Computed properties of MgHf5Ni6 (Immm)

MgHf5Ni6 was modelled from MgTi5Ni6 (Immm) by replacing Ti by Hf.

How was it computed?
VASP relaxed the cell in r2SCAN, with PBE PAW potentials (Mg, Ni, Hf_pv), a 450 eV cutoff, Gaussian smearing of 0.1 eV. That geometry also served for TM (VASP). A copy was also relaxed with PBEsol (VASP) and the machine-learned potential MACE-MPA-0.

Computing times, on virtual CPUs of a shared Intel Xeon server
Method | k-points | One run
r2SCAN (VASP) | 8×8×8 | not given
r2SCAN (GPAW) | 8×8×8 | 50 min on 8 CPUs
PBEsol (VASP) | 8×8×8 | not given
TM (VASP) | 8×8×8 | not given
MACE-MPA-0 | n/a | under 1 s on 1 CPU
One run is the wall time to compute the 12-atom cell from scratch, at fixed geometry with those k-points, plus any analysis of its bands, orbitals and charges, which differs between methods.

The properties listed below are for a state with no moment on Ni. TM is Tao and Mo's meta-GGA, which comes from an expansion of the density matrix. The density of states is a broadened average over interpolated bands, and can be 20% or more from the value at the Fermi level itself.

What does the calculation predict?
Method | Formation energy (eV/atom) | Volume per atom (Å³) | Bulk modulus (GPa) | Density of states within 0.4 eV of E_F (states/eV per atom)
r2SCAN | −0.412 | 15.56 | n/a | 0.67
PBEsol | −0.426 | 15.34 | n/a | 0.74
MACE-MPA-0 | −0.428 | 16.06 | 119 | n/a
TM | n/a | n/a | n/a | 0.74

It has no band gap in r2SCAN, and the states at the Fermi level are mainly Ni d and Hf d.

What is known of its stability?
At 0 K, MACE-MPA-0 finds no imaginary vibration in a supercell of 48 atoms.

Where are the atoms?
data_MgHf5Ni6
_symmetry_space_group_name_H-M 'Immm'
_symmetry_Int_Tables_number 71
_cell_length_a 4.43
_cell_length_b 6.334
_cell_length_c 13.31
_cell_angle_alpha 90
_cell_angle_beta 90
_cell_angle_gamma 90
loop_
_atom_site_label
_atom_site_fract_x
_atom_site_fract_y
_atom_site_fract_z
Mg1 0 0 0
Hf1 0 0.5 0
Hf2 0 0 0.3301
Hf3 0.5 0 0.1556
Ni1 0 0.2205 0.5
Ni2 0 0.269 0.1796